Relaxed structures: La2MnCoSi2

Biaxial strain was applied to La2MnCoSi2 in the (001) plane. Positive strain is tensile. The atoms and the rest of the lattice relaxed, so that the only stress is the imposed one.

La2MnCoSi2 (P-4m2), -1% biaxial strain in the (001) plane, spin-polarized, relaxed in PBE (Quantum ESPRESSO):
{"group": "P-4m2", "cell": {"a": 4.058, "c": 7.384}, "sites": [["Co", "1a", 0, 0, 0], ["La", "2g", 0, 0.5, 0.3109], ["Mn", "1b", 0.5, 0.5, 0], ["Si", "2g", 0, 0.5, 0.8394]]}

La2MnCoSi2 (P-4m2), +1% biaxial strain in the (001) plane, spin-polarized, relaxed in PBE (Quantum ESPRESSO):
{"group": "P-4m2", "cell": {"a": 4.14, "c": 7.146}, "sites": [["Co", "1a", 0, 0, 0], ["La", "2g", 0, 0.5, 0.3099], ["Mn", "1b", 0.5, 0.5, 0], ["Si", "2g", 0, 0.5, 0.8405]]}

La2MnCoSi2 (P-4m2), +2% biaxial strain in the (001) plane, spin-polarized, relaxed in PBE (Quantum ESPRESSO):
{"group": "P-4m2", "cell": {"a": 4.181, "c": 7.061}, "sites": [["Co", "1a", 0, 0, 0], ["La", "2g", 0, 0.5, 0.3098], ["Mn", "1b", 0.5, 0.5, 0], ["Si", "2g", 0, 0.5, 0.8397]]}

La2MnCoSi2 (P-4m2), +2% biaxial strain in the (001) plane, other dimensions held, spin-polarized, relaxed in PBE (Quantum ESPRESSO):
{"group": "P-4m2", "cell": {"a": 4.181, "c": 7.251}, "sites": [["Co", "1a", 0, 0, 0], ["La", "2g", 0, 0.5, 0.3049], ["Mn", "1b", 0.5, 0.5, 0], ["Si", "2g", 0, 0.5, 0.843]]}
